Hexagonal ZrReB4 from first principles

ZrReB4 was modelled from NbReB4 (P-6m2; itself made from WB2 by substitution) by replacing Nb by Zr.

How was it computed?
Structure relaxed by LDA in the program Quantum ESPRESSO. Relaxed separately: the machine-learned potential SevenNet-l3i5.

Computing times, on virtual CPUs of a shared server
Method | k-points | One run
LDA (Quantum ESPRESSO) | 13×13×2 | 2.3 min on 8 CPUs
r2SCAN+rVV10 (VASP) | 13×13×2 | not given
SevenNet-l3i5 | n/a | 1 s on 1 CPU
One run is the wall time to compute the 12-atom cell from scratch, at fixed geometry with those k-points, plus any analysis of its bands, orbitals and charges, which differs between methods.

The density of states is a broadened average over interpolated bands, and can be 20% or more from the value at the Fermi level itself.

Where are the atoms?
Hexagonal, P-6m2 (No. 187), with a = 3.023 Å, c = 14.567 Å
B 2i (2/3, 1/3, 0.2848), 2g (0, 0, 0.2483), 1c (1/3, 2/3, 0), 1a (0, 0, 0), 1f (2/3, 1/3, 1/2), 1d (1/3, 2/3, 1/2)
Zr 2i (2/3, 1/3, 0.1215)
Re 2g (0, 0, 0.3939)

What does the calculation predict?
Method | Formation energy (eV/atom) | Volume per atom (Å³) | Density of states within 0.4 eV of E_F (states/eV per atom)
LDA | −0.401 | 9.61 | 0.30
SevenNet-l3i5 | −0.344 | 10.16 | n/a

It has no band gap in LDA, and the states at the Fermi level are mainly Re d and Zr d.

What is known of its stability?
At 0 K, SevenNet-l3i5 finds it unstable, with imaginary vibration at the zone centre (down to 118i cm⁻¹).